Relaxed structures: AgNi2AsO6

One point defect at a time was put into AgNi2AsO6: As vacancy; As interstitial. The perfect cell has 40 atoms. Its lattice was held, and the atoms relaxed.

AgNi2AsO6 (R3), spin-polarized, relaxed in HSE06:
{"group": "R3", "cell": {"a": 4.909, "c": 15.026}, "sites": [["Ag", "3a", 0, 0, 0.0078], ["As", "3a", 0, 0, 0.4811], ["Ni", "3a", 0, 0, 0.2757], ["Ni", "3a", 0, 0, 0.8077], ["O", "9b", 0.005, 0.3557, 0.2111], ["O", "9b", 0.0099, 0.6002, 0.0746]]}

AgNi2AsO6 (R3), spin-polarized, relaxed in PBEsol:
{"group": "R3", "cell": {"a": 4.958, "c": 14.264}, "sites": [["Ag", "3a", 0, 0, 0.009], ["As", "3a", 0, 0, 0.4845], ["Ni", "3a", 0, 0, 0.2856], ["Ni", "3a", 0, 0, 0.8041], ["O", "9b", 0.0007, 0.3457, 0.2144], ["O", "9b", 0.0184, 0.6061, 0.0677]]}

AgNi2AsO6 (R3), spin-polarized, relaxed in r2SCAN+rVV10:
{"group": "R3", "cell": {"a": 4.945, "c": 14.374}, "sites": [["Ag", "3a", 0, 0, 0.9907], ["As", "3a", 0, 0, 0.5162], ["Ni", "3a", 0, 0, 0.1952], ["Ni", "3a", 0, 0, 0.7154], ["O", "9b", 0.0173, 0.3384, 0.12], ["O", "9b", 0.0807, 0.7301, 0.2644]]}

A neutral As vacancy in AgNi2AsO6 (R3), 40-atom cell, spin-polarized, relaxed in HSE06 (doubtful):
{"group": "R3", "cell": {"a": 9.818, "c": 15.026}, "sites": [["Ag", "3a", 0, 0, 0.0193], ["Ag", "9b", 0.0068, 0.5059, 0.9909], ["As", "9b", 0.0008, 0.498, 0.4819], ["Ni", "3a", 0, 0, 0.2995], ["Ni", "3a", 0, 0, 0.8082], ["Ni", "9b", 0.1661, 0.8221, 0.6141], ["Ni", "9b", 0.1689, 0.3423, 0.1392], ["O", "9b", 0.0011, 0.3393, 0.8782], ["O", "9b", 0.0187, 0.8505, 0.8792], ["O", "9b", 0.0249, 0.1688, 0.7435], ["O", "9b", 0.0314, 0.6747, 0.7401], ["O", "9b", 0.125, 0.4521, 0.7373], ["O", "9b", 0.1509, 0.0051, 0.3888], ["O", "9b", 0.1593, 0.6893, 0.2304], ["O", "9b", 0.1717, 0.6816, 0.8787]]}

A neutral As vacancy in AgNi2AsO6 (R3), 40-atom cell, spin-polarized, relaxed in PBEsol:
{"group": "R3", "cell": {"a": 9.917, "c": 14.264}, "sites": [["Ag", "3a", 0, 0, 0.0156], ["Ag", "9b", 0.006, 0.4969, 0.9976], ["As", "9b", 0.1648, 0.8307, 0.8148], ["Ni", "3a", 0, 0, 0.3387], ["Ni", "3a", 0, 0, 0.8004], ["Ni", "9b", 0.1615, 0.8241, 0.6139], ["Ni", "9b", 0.1676, 0.3375, 0.1376], ["O", "9b", 0.0039, 0.3349, 0.8792], ["O", "9b", 0.0091, 0.8455, 0.8784], ["O", "9b", 0.0281, 0.6694, 0.734], ["O", "9b", 0.0377, 0.1753, 0.7314], ["O", "9b", 0.1333, 0.4546, 0.7295], ["O", "9b", 0.1535, 0.6876, 0.2296], ["O", "9b", 0.1614, 0.01, 0.404], ["O", "9b", 0.1665, 0.6725, 0.8764]]}

A neutral As vacancy in AgNi2AsO6 (R3), 40-atom cell, spin-polarized, relaxed in r2SCAN:
{"group": "R3", "cell": {"a": 9.903, "c": 14.508}, "sites": [["Ag", "3a", 0, 0, 0.0142], ["Ag", "9b", 0.0054, 0.4968, 0.9961], ["As", "9b", 0.1647, 0.8306, 0.8146], ["Ni", "3a", 0, 0, 0.3218], ["Ni", "3a", 0, 0, 0.8029], ["Ni", "9b", 0.1601, 0.8242, 0.613], ["Ni", "9b", 0.1662, 0.3389, 0.1378], ["O", "9b", 0.0062, 0.3369, 0.8785], ["O", "9b", 0.0124, 0.8451, 0.8784], ["O", "9b", 0.0277, 0.6689, 0.7366], ["O", "9b", 0.0363, 0.1739, 0.7353], ["O", "9b", 0.1325, 0.4542, 0.7327], ["O", "9b", 0.1591, 0.008, 0.4031], ["O", "9b", 0.1615, 0.6924, 0.2287], ["O", "9b", 0.1664, 0.6724, 0.8768]]}

A neutral As vacancy in AgNi2AsO6 (R3), 40-atom cell, spin-polarized, relaxed in r2SCAN+rVV10:
{"group": "R3", "cell": {"a": 9.89, "c": 14.374}, "sites": [["Ag", "3a", 0, 0, 0.0161], ["Ag", "9b", 0.0054, 0.4972, 0.9962], ["As", "9b", 0.1649, 0.8308, 0.8153], ["Ni", "3a", 0, 0, 0.3169], ["Ni", "3a", 0, 0, 0.8031], ["Ni", "9b", 0.1599, 0.8243, 0.6142], ["Ni", "9b", 0.166, 0.3397, 0.1373], ["O", "9b", 0.0053, 0.3363, 0.8788], ["O", "9b", 0.0125, 0.845, 0.8792], ["O", "9b", 0.0281, 0.6692, 0.7362], ["O", "9b", 0.0362, 0.1739, 0.7348], ["O", "9b", 0.1319, 0.4533, 0.7318], ["O", "9b", 0.1574, 0.0075, 0.4023], ["O", "9b", 0.1621, 0.6921, 0.2286], ["O", "9b", 0.168, 0.6729, 0.8777]]}
